Crystal record: TiNiCuAl (F-43m)

The starting structure is a calculated one from the Alexandria database (agm002327982).

We optimised the atoms and lattice with plane-wave r2SCAN in our DFT code, keeping the symmetry. For comparison we relaxed it with PBEsol (our DFT code).

Computing times, on virtual CPUs of a shared AMD EPYC server
Method | k-points | One run
r2SCAN (our DFT code) | 11×11×11 | 26 s on 1 CPU
PBEsol (our DFT code) | 11×11×11 | 21 s on 1 CPU
MS-B86bl (VASP) | 11×11×11 | not given
r2SCAN+rVV10 (our DFT code) | 11×11×11 | 13 s on 1 CPU
HSE06 (our DFT code) | 9×9×9 | 31 s on 4 CPUs
RPA@r2SCAN (VASP) | n/a | not given
One run is the wall time to compute the 4-atom cell from scratch, at fixed geometry with those k-points, plus any analysis of its bands, orbitals and charges, which differs between methods. The RPA's time for a cell covers about twenty starts of its program, on the primitive cell and several k-meshes, which count as one run.

The properties listed below are for a state with no moment on Ni. The plasma energy is the unscreened one, from the bands' slopes on the Fermi surface, which was sampled on a fine grid of its own, and not on the k-mesh. It is not the plasmon's energy, which is shifted by transitions between bands. Among metals that have been measured, Drude fits to optical data mostly come within 10% of such values for simple and noble metals. They are up to about 40% lower for transition metals and their compounds, and lower still for strongly correlated ones. The resistivity is only the part that phonons cause in a perfect, ordered crystal, by the Boltzmann equation with harmonic phonons and no thermal expansion. In tests, half of 74 compounds measured 1.1 to 2 times r2SCAN's value, or 1.2 to 2.1 times PBEsol's, in part from their defects. A quarter measured more, carbides often several times as much, and a few about a third less than was computed.

{"space_group": "F-43m (No. 216)", "abc_angstrom": [5.909, 5.909, 5.909], "angles": [90, 90, 90], "sites": [["Al", "4b", 0, 0, 0.5], ["Ti", "4a", 0, 0, 0], ["Ni", "4c", 0.25, 0.25, 0.25], ["Cu", "4d", 0.25, 0.25, 0.75]]}

Formation energy (eV/atom): r2SCAN gives −0.508, PBEsol gives −0.499
Volume per atom (Å³): r2SCAN gives 12.89, PBEsol gives 12.76
Resistivity from phonons at 300 K (mean over directions), in μΩ cm: r2SCAN gives 32.9, PBEsol gives 33.8
Drude plasma energy (mean over directions), in eV: r2SCAN gives 3.31, PBEsol gives 3.28

It has no band gap in r2SCAN, and the states at the Fermi level are mainly Ti d and Ni d. It has none in HSE06 either. The force field EAM disagrees on the volume per atom, giving 14.16 Å³.

At 0 K, r2SCAN finds no imaginary vibration in a supercell of 256 atoms. The RPA's numerical error is about 5 meV per atom in a crystal with a clear gap and 15 in one without, or at times three times that, so it doesn't resolve smaller differences. Its formation energies count from magnetic elements whose own energies can be 0.1 to 0.2 eV per atom off. In RPA@r2SCAN (VASP), at the r2SCAN geometry, this crystal's formation energy from the elements is −0.470 eV/atom.